Crystal record: PrLa3Fe5Sb8 (Amm2)

The starting structure is that of La4Cu5As8 (Amm2), with the La on one of its sites replaced by Pr, Cu replaced by Fe, and As replaced by Sb.

Method
VASP relaxed the atoms and the lattice in PBE, with PBE PAW potentials (Fe_pv, Sb, La, Pr_3), a 520 eV cutoff, Gaussian smearing of 0.1 eV and 4×5×5 k-points along the computed cell's own vectors. The spins are collinear and spin–orbit coupling is left out, so no moment has an orbital part. An atom's moment is the part within a sphere round it, so the atoms' moments needn't add up to the cell's. In a test, such moments on V to Ni lay typically 0.2 to 0.4 μB from measured ordered moments. In a test, a search of spin orders like the one below ended with antiparallel spins for three in four known antiferromagnets, and with parallel ones for seven in eight ferromagnets.

Computing times, on virtual CPUs of a shared server
Method | k-points | Work | Runs | Total CPU time
PBE (VASP) | 4×5×5 | 1 cell of 17 atoms, relaxed | 18 | 31 h
A total includes any relaxation, mostly from another method's geometry, and further runs for band edges, spin states, other properties or references, whose cells and meshes can differ.

The 4f electrons of Pr are frozen in the core, as in Pr³⁺, so no computed moment includes theirs. By Hund's rules the free ion has 3.2 μB, from spin and orbit together, and a crystal's field can lower that. The PBE formation energy is against the pure elements, each relaxed by the same method, and has no fitted corrections. In a test on known compounds, such values lay typically 0.05 eV per atom from measured enthalpies, and over 0.18 in one case of ten. It doesn't show whether the crystal is stable against other compounds.

Results
Net spin moment of the 17-atom cell, without the 4f electrons of Pr: PBE gives 8.76 μB
Formation energy: PBE gives −0.493 eV/atom
Volume: PBE gives 24.13 Å³ per atom

In PBE the state given has antiparallel spins that don't cancel, and no gap or one of under 0.1 eV. Its spins started with sizes of 3 μB on Fe. The crystal was first relaxed from a start with parallel spins, and two other patterns of signs were then tried at that geometry. The lower lay 28 meV per atom of Fe below the first state, so it was relaxed in its turn and is the one given. The first had parallel spins, with a net moment of 12.40 μB for this cell. An order that wasn't tried may lie lower. The relaxation kept the symmetry of the atoms and their starting spins. Any distortions of under 0.02 Å were then averaged out.

Structure
The crystal is orthorhombic (Amm2). Its 17-atom cell in fractional coordinates:
a, b, c = 6.205, 11.055, 11.055 Å; α, β, γ = 32.74°, 90°, 90°
Fe 0.2925 0.4541 0.047
Fe 0.7075 0.047 0.4541
Fe 0.2925 0.047 0.4541
Fe 0.7075 0.4541 0.047
Fe 0.5 0.5604 0.5604
Sb 0 0.1769 0.1769
Sb 0.5 0.6814 0.6814
Sb 0.5 0.3418 0.3418
Sb 0 0.8059 0.8059
Sb 0.7546 0.7508 0.2458
Sb 0.2454 0.2458 0.7508
Sb 0.2454 0.7508 0.2458
Sb 0.7546 0.2458 0.7508
La 0 0.3741 0.3741
La 0.5 0.875 0.875
La 0 0.6262 0.6262
Pr 0.5 0.1228 0.1228

Spin moments in μB, without the 4f electrons of Pr, in the same order of atoms:
PBE: 2.60 2.60 2.60 2.60 −1.85 0.01 −0.01 0.01 0.01 0.01 0.01 0.01 0.01 0.00 0.00 0.01 −0.02